Relaxed structures: In3GaSe4

In In3GaSe4, one In atom in 12 (site 3 of 3) was replaced by Si or Cd. All runs used one cell of 32 atoms, in which the atoms and the lattice relaxed.

In3GaSe4 (P-1), relaxed in rVV10:
{"group": "P-1", "cell": {"a": 4.053, "b": 7.038, "c": 17.074, "alpha": 101.48, "beta": 96.74, "gamma": 90.0}, "sites": [["Ga", "2i", 0.4185, 0.078, 0.8375], ["In", "2i", 0.0835, 0.417, 0.1661], ["In", "2i", 0.167, 0.5005, 0.3357], ["In", "2i", 0.339, 0.0022, 0.6756], ["Se", "2i", 0.048, 0.7322, 0.0955], ["Se", "2i", 0.2012, 0.8758, 0.4064], ["Se", "2i", 0.2958, 0.6357, 0.5887], ["Se", "2i", 0.4546, 0.7978, 0.9104]]}

Si substituting for In (site 3 of 3) in In3GaSe4 (P-1), 1 in 12, relaxed in rVV10:
32
Lattice="-0.0071 8.0475 0.0311 1.3542 -4.0514 -6.9206 -16.898 2.0271 0.1124" pbc="T T T"
Ga -1.439 -2.044 -6.374
Ga -1.719 1.974 -6.379
Se -5.524 0.144 -6.093
Se -5.53 3.813 -6.073
Se -14.337 0.001 -5.398
Se -14.331 4.009 -5.393
Se -0.72 0.031 -5.074
Se -0.733 3.919 -5.063
Se -9.034 -0.016 -4.336
Se -9.037 4.044 -4.325
In -13.28 2.003 -3.921
In -13.313 6.026 -3.918
In -4.979 0.094 -3.389
In -10.505 2.013 -3.371
In -4.994 3.977 -3.389
In -10.554 6.035 -3.363
In -2.231 0.021 -2.819
In -2.253 3.953 -2.813
Se -6.596 2.027 -2.477
Se -6.365 6.042 -2.218
Se -14.94 2.021 -1.756
Se -14.941 6.062 -1.734
Se -1.128 1.993 -1.351
Se -1.364 6.003 -1.312
Se -9.83 2.031 -0.779
Se -9.874 6.048 -0.779
Ga -14.074 4.036 -0.426
Ga -14.062 8.068 -0.407
In -5.397 2.011 -0.065
Si -5.588 6.039 0.033
In -11.429 4.027 0.081
In -11.423 8.069 0.091

Cd substituting for In (site 3 of 3) in In3GaSe4 (P-1), 1 in 12, spin-polarized, relaxed in rVV10:
32
Lattice="0.0317 8.1076 0.0089 1.312 -4.056 -6.9159 -16.8039 1.9602 0.0686" pbc="T T T"
Cd -4.152 2.01 -6.858
In -4.17 -2.042 -6.826
Ga -1.568 2.002 -6.378
Ga -1.514 -2.052 -6.34
Se -5.688 -0.022 -5.997
Se -5.671 4.056 -5.995
Se -14.262 -0.038 -5.444
Se -14.242 4.017 -5.439
Se -0.606 -0.035 -5.062
Se -0.591 4.031 -5.058
Se -9.029 -0.059 -4.378
Se -9.013 3.992 -4.372
In -13.24 1.984 -3.972
In -13.223 6.039 -3.967
In -5.005 -0.053 -3.448
In -10.478 1.971 -3.414
In -4.99 4.076 -3.445
In -10.459 6.027 -3.412
In -2.237 -0.048 -2.884
In -2.221 4.053 -2.88
Se -6.381 2.017 -2.456
Se -6.427 6.071 -2.468
Se -14.855 1.986 -1.776
Se -14.839 6.042 -1.771
Se -1.253 1.998 -1.411
Se -1.189 6.051 -1.392
Se -9.777 1.967 -0.837
Se -9.759 6.019 -0.835
Ga -13.964 4.01 -0.476
Ga -13.943 8.064 -0.47
In -11.317 4.001 0.022
In -11.299 8.051 0.027
